Relaxed structures: TlAlF4

The amount of O in TlAlF4 was varied, by putting it in place of one F atom (1-fold site) in cells of 48, 24 and 12 atoms. In each cell the atoms and the lattice relaxed.

TlAlF4 (P4/mmm), relaxed in PBEsol (Quantum ESPRESSO):
{"group": "P4/mmm", "cell": {"a": 3.65, "c": 6.329}, "sites": [["Al", "1a", 0, 0, 0], ["F", "2f", 0, 0.5, 0], ["F", "2g", 0, 0, 0.2822], ["Tl", "1d", 0.5, 0.5, 0.5]]}

O substituting for F (1-fold site) in TlAlF4 (P4/mmm), 3.12% O, spin-polarized, relaxed in PBEsol (Quantum ESPRESSO):
{"group": "I4mm", "cell": {"a": 10.309, "c": 12.641}, "sites": [["Al", "2a", 0, 0, 0.005], ["Al", "2a", 0, 0, 0.5009], ["Al", "4b", 0, 0.5, 0.4994], ["Al", "8c", 0.2491, 0.2491, 0.9996], ["F", "2a", 0, 0, 0.1457], ["F", "2a", 0, 0, 0.3595], ["F", "2a", 0, 0, 0.8639], ["F", "4b", 0, 0.5, 0.141], ["F", "4b", 0, 0.5, 0.3583], ["F", "8c", 0.1249, 0.1249, 0.0049], ["F", "8c", 0.1256, 0.1256, 0.4981], ["F", "8c", 0.2464, 0.2464, 0.8584], ["F", "8c", 0.2471, 0.2471, 0.6415], ["F", "16e", 0.1248, 0.3747, 0.5001], ["O", "2a", 0, 0, 0.6487], ["Tl", "8d", 0, 0.238, 0.7378], ["Tl", "8d", 0, 0.2536, 0.2542]]}

O substituting for F (1-fold site) in TlAlF4 (P4/mmm), 6.25% O, spin-polarized, relaxed in PBEsol (Quantum ESPRESSO):
{"group": "I4mm", "cell": {"a": 7.274, "c": 12.635}, "sites": [["Al", "2a", 0, 0, 0.4982], ["Al", "2a", 0, 0, 0.9979], ["Al", "4b", 0, 0.5, 0.0006], ["F", "2a", 0, 0, 0.1383], ["F", "2a", 0, 0, 0.6394], ["F", "2a", 0, 0, 0.8566], ["F", "4b", 0, 0.5, 0.1418], ["F", "4b", 0, 0.5, 0.358], ["F", "8d", 0, 0.2502, 0.998], ["F", "8d", 0, 0.251, 0.4983], ["O", "2a", 0, 0, 0.3495], ["Tl", "8c", 0.2414, 0.2414, 0.2585]]}

O substituting for F (1-fold site) in TlAlF4 (P4/mmm), 12.5% O, spin-polarized, relaxed in PBEsol (Quantum ESPRESSO):
12
Lattice="-3.6197 3.6197 0 -3.6197 -3.6197 0 3.6197 0 6.3289" pbc="T T T"
Al 0 0 0.008
F -3.62 0 1.753
F 0 0 1.757
Tl -1.81 -1.81 3.413
Tl -1.81 1.81 3.413
O 0 0 4.39
F -3.62 0 4.519
F 0 -1.812 6.272
F -1.812 0 6.272
Al 0 0 6.289
F 1.812 0 6.272
F 0 1.812 6.272

O substituting for F (1-fold site) in TlAlF4 (P4/mmm), 12.5% O, spin-polarized, relaxed in r2SCAN (VASP):
12
Lattice="-3.6087 3.6087 0 -3.6087 -3.6087 0 3.6087 0 6.317" pbc="T T T"
Al 0 0 0.006
F 0 0 1.749
F -3.609 0 1.751
Tl -1.804 -1.804 3.369
Tl -1.804 1.804 3.369
O 0 0 4.395
F -3.609 0 4.524
F 0 -1.806 6.272
F -1.806 0 6.272
Al 0 0 6.284
F 1.806 0 6.272
F 0 1.806 6.272
